Crystal record: GaAlB2As4 (Amm2)

The starting structure is that of AlAs (F-43m), with 1/2 of the Al replaced by B and 1/4 of the Al replaced by Ga in one ordered arrangement.

r2SCAN: meta-GGA DFT (VASP), gave the structure
HSE06: hybrid DFT (VASP), at the r2SCAN geometry

Computing times, on virtual CPUs of a shared Intel Xeon server
Method | k-points | One run
r2SCAN (VASP) | 7×4×4 | 1.8 min on 1 CPU
TASK (VASP) | 7×4×4 | 91 s on 1 CPU
HSE06 (VASP) | 4×2×2 | 3.5 min on 1 CPU
HSEsol (VASP) | 4×2×2 | 3.7 min on 1 CPU
One run is the wall time to compute the 8-atom cell from scratch, at fixed geometry with those k-points, plus any analysis of its bands, orbitals and charges, which differs between methods.

A mobility here is the drift mobility that phonons alone allow, with no impurities, defects or alloy disorder; a Hall mobility can be 0.6 to 2 times that. It is from the Boltzmann equation at the r2SCAN geometry, with bands fitted to a separate HSE06 run and spin–orbit coupling added. The phonons and couplings are PBEsol's, as the program for them takes no meta-GGA. The phonons are adjusted to match the speeds of sound and zone-centre vibrations of r2SCAN (VASP), and PBEsol's permittivity is lowered by a rule tuned to measured ones. In tests with r2SCAN the mobility was 0.7 to 1.2 times the highest measured one for the purest crystals (Si, Ge, GaAs and InP). Across 33 crystals this ratio was typically 1.3, as it was with PBEsol, and between 0.8 and 5 in four cases out of five. A change of under about 10% can be numerical.

The crystal is orthorhombic (Amm2). Its primitive cell in fractional coordinates:
a, b, c = 3.661, 6.516, 6.516 Å; α, β, γ = 68.31°, 90°, 90°
B 0 0.5001 0.9999
B 0 0.9999 0.5001
Al 0.5 0.0009 0.0009
Ga 0.5 0.4993 0.4993
As 0.5 0.6081 0.1053
As 0 0.6426 0.6426
As 0 0.1439 0.1439
As 0.5 0.1053 0.6081

At 0 K, r2SCAN finds no imaginary vibration at the zone centre.

Method | Band gap (eV) | Formation energy (eV/atom) | Volume per atom (Å³) | Hole mobility at 300 K (mean over directions), in cm²/(V s)
r2SCAN | 0.89 | −0.112 | 18.05 | 1099
HSE06 | 1.37 | n/a | n/a | n/a

In r2SCAN the valence edge is mainly As p; the conduction edge is mainly B s and As s.